Relaxed structures: GeZrO3

In GeZrO3, every Zr atom was replaced by Ti or Hf. Each began in the structure of GeZrO3, and the atoms and the lattice relaxed within its symmetry.

GeZrO3 (P4mm), unstable to distortion according to a learned potential, relaxed in HSE06 (VASP):
{"group": "P4mm", "cell": {"a": 4.013, "c": 4.348}, "sites": [["Ge", "1b", 0.5, 0.5, 0.0937], ["O", "1a", 0, 0, 0.9048], ["O", "2c", 0, 0.5, 0.3443], ["Zr", "1a", 0, 0, 0.4689]]}

GeZrO3 (P4mm), unstable to distortion according to a learned potential, relaxed in PBEsol (VASP):
{"group": "P4mm", "cell": {"a": 3.993, "c": 4.332}, "sites": [["Ge", "1b", 0.5, 0.5, 0.0873], ["O", "1a", 0, 0, 0.9116], ["O", "2c", 0, 0.5, 0.3432], ["Zr", "1a", 0, 0, 0.4707]]}

GeZrO3 (P4mm), unstable to distortion according to a learned potential, relaxed in LDA (Quantum ESPRESSO):
{"group": "P4mm", "cell": {"a": 3.957, "c": 4.285}, "sites": [["Ge", "1b", 0.5, 0.5, 0.0854], ["O", "1a", 0, 0, 0.9155], ["O", "2c", 0, 0.5, 0.3419], ["Zr", "1a", 0, 0, 0.4714]]}

GeZrO3 (P4mm), unstable to distortion according to a learned potential, relaxed in LAK (VASP):
{"group": "P4mm", "cell": {"a": 4.04, "c": 4.463}, "sites": [["Ge", "1b", 0.5, 0.5, 0.0956], ["O", "1a", 0, 0, 0.8985], ["O", "2c", 0, 0.5, 0.3434], ["Zr", "1a", 0, 0, 0.4751]]}

GeZrO3 (P4mm), unstable to distortion according to a learned potential, relaxed in optB88-vdW (SIESTA):
{"group": "P4mm", "cell": {"a": 4.058, "c": 4.343}, "sites": [["Ge", "1b", 0.5, 0.5, 0.0792], ["O", "1a", 0, 0, 0.9117], ["O", "2c", 0, 0.5, 0.3487], ["Zr", "1a", 0, 0, 0.4677]]}

GeTiO3 (P4mm), unstable to distortion according to a learned potential, relaxed in HSE06 (VASP):
{"group": "P4mm", "cell": {"a": 3.722, "c": 4.623}, "sites": [["Ge", "1b", 0.5, 0.5, 0.1045], ["O", "1a", 0, 0, 0.8551], ["O", "2c", 0, 0.5, 0.352], ["Ti", "1a", 0, 0, 0.4923]]}

GeTiO3 (P4mm), unstable to distortion according to a learned potential, relaxed in r2SCAN (VASP):
{"group": "P4mm", "cell": {"a": 3.738, "c": 4.507}, "sites": [["Ge", "1b", 0.5, 0.5, 0.0974], ["O", "1a", 0, 0, 0.8672], ["O", "2c", 0, 0.5, 0.3506], ["Ti", "1a", 0, 0, 0.4902]]}

GeTiO3 (P4mm), unstable to distortion according to a learned potential, relaxed in LAK (VASP):
{"group": "P4mm", "cell": {"a": 3.768, "c": 4.649}, "sites": [["Ge", "1b", 0.5, 0.5, 0.1033], ["O", "1a", 0, 0, 0.8577], ["O", "2c", 0, 0.5, 0.352], ["Ti", "1a", 0, 0, 0.4909]]}

GeTiO3 (P4mm), unstable to distortion according to a learned potential, relaxed in optB88-vdW (SIESTA):
{"group": "P4mm", "cell": {"a": 3.772, "c": 4.472}, "sites": [["Ge", "1b", 0.5, 0.5, 0.0816], ["O", "1a", 0, 0, 0.8739], ["O", "2c", 0, 0.5, 0.3557], ["Ti", "1a", 0, 0, 0.4891]]}

GeHfO3 (P4mm), unstable to distortion according to a learned potential, relaxed in HSE06 (VASP) (doubtful: two programs disagree under PBEsol):
{"group": "P4mm", "cell": {"a": 4.013, "c": 4.21}, "sites": [["Ge", "1b", 0.5, 0.5, 0.0867], ["Hf", "1a", 0, 0, 0.4562], ["O", "1a", 0, 0, 0.9103], ["O", "2c", 0, 0.5, 0.3514]]}

GeHfO3 (P4mm), unstable to distortion according to a learned potential, relaxed in PBEsol (VASP) (doubtful: two programs disagree under PBEsol):
{"group": "P4mm", "cell": {"a": 3.999, "c": 4.205}, "sites": [["Ge", "1b", 0.5, 0.5, 0.0813], ["Hf", "1a", 0, 0, 0.4578], ["O", "1a", 0, 0, 0.9149], ["O", "2c", 0, 0.5, 0.351]]}

GeHfO3 (P4mm), unstable to distortion according to a learned potential, relaxed in r2SCAN (VASP) (doubtful: two programs disagree under PBEsol):
{"group": "P4mm", "cell": {"a": 4.015, "c": 4.209}, "sites": [["Ge", "1b", 0.5, 0.5, 0.0852], ["Hf", "1a", 0, 0, 0.4567], ["O", "1a", 0, 0, 0.9117], ["O", "2c", 0, 0.5, 0.3513]]}

GeHfO3 (P4mm), unstable to distortion according to a learned potential, relaxed in LDA (Quantum ESPRESSO):
{"group": "P4mm", "cell": {"a": 3.97, "c": 4.184}, "sites": [["Ge", "1b", 0.5, 0.5, 0.0808], ["Hf", "1a", 0, 0, 0.4596], ["O", "1a", 0, 0, 0.9182], ["O", "2c", 0, 0.5, 0.3487]]}

GeHfO3 (P4mm), unstable to distortion according to a learned potential, relaxed in LAK (VASP):
{"group": "P4mm", "cell": {"a": 4.04, "c": 4.275}, "sites": [["Ge", "1b", 0.5, 0.5, 0.083], ["Hf", "1a", 0, 0, 0.4602], ["O", "1a", 0, 0, 0.9075], ["O", "2c", 0, 0.5, 0.3527]]}

GeHfO3 (P4mm), unstable to distortion according to a learned potential, relaxed in optB88-vdW (SIESTA):
{"group": "P4mm", "cell": {"a": 4.053, "c": 4.252}, "sites": [["Ge", "1b", 0.5, 0.5, 0.0733], ["Hf", "1a", 0, 0, 0.4593], ["O", "1a", 0, 0, 0.914], ["O", "2c", 0, 0.5, 0.3547]]}

GeTiO3 (P4mm), held on the lattice of GeZrO3, relaxed in HSE06 (VASP):
{"group": "P4mm", "cell": {"a": 4.014, "c": 4.346}, "sites": [["Ge", "1b", 0.5, 0.5, 0.1269], ["O", "1a", 0, 0, 0.8495], ["O", "2c", 0, 0.5, 0.3562], ["Ti", "1a", 0, 0, 0.4671]]}

GeTiO3 (P4mm), held on the lattice of GeZrO3, relaxed in PBEsol (VASP):
{"group": "P4mm", "cell": {"a": 3.991, "c": 4.337}, "sites": [["Ge", "1b", 0.5, 0.5, 0.1203], ["O", "1a", 0, 0, 0.8567], ["O", "2c", 0, 0.5, 0.3559], ["Ti", "1a", 0, 0, 0.4672]]}

GeTiO3 (P4mm), held on the lattice of GeZrO3, relaxed in r2SCAN (VASP):
{"group": "P4mm", "cell": {"a": 4.017, "c": 4.35}, "sites": [["Ge", "1b", 0.5, 0.5, 0.1236], ["O", "1a", 0, 0, 0.8547], ["O", "2c", 0, 0.5, 0.3554], ["Ti", "1a", 0, 0, 0.467]]}

GeTiO3 (P4mm), held on the lattice of GeZrO3, relaxed in LAK (VASP):
{"group": "P4mm", "cell": {"a": 4.04, "c": 4.467}, "sites": [["Ge", "1b", 0.5, 0.5, 0.1237], ["O", "1a", 0, 0, 0.8495], ["O", "2c", 0, 0.5, 0.3562], ["Ti", "1a", 0, 0, 0.4703]]}

GeTiO3 (P4mm), held on the lattice of GeZrO3, relaxed in optB88-vdW (SIESTA):
{"group": "P4mm", "cell": {"a": 4.056, "c": 4.35}, "sites": [["Ge", "1b", 0.5, 0.5, 0.1103], ["O", "1a", 0, 0, 0.859], ["O", "2c", 0, 0.5, 0.3594], ["Ti", "1a", 0, 0, 0.4679]]}
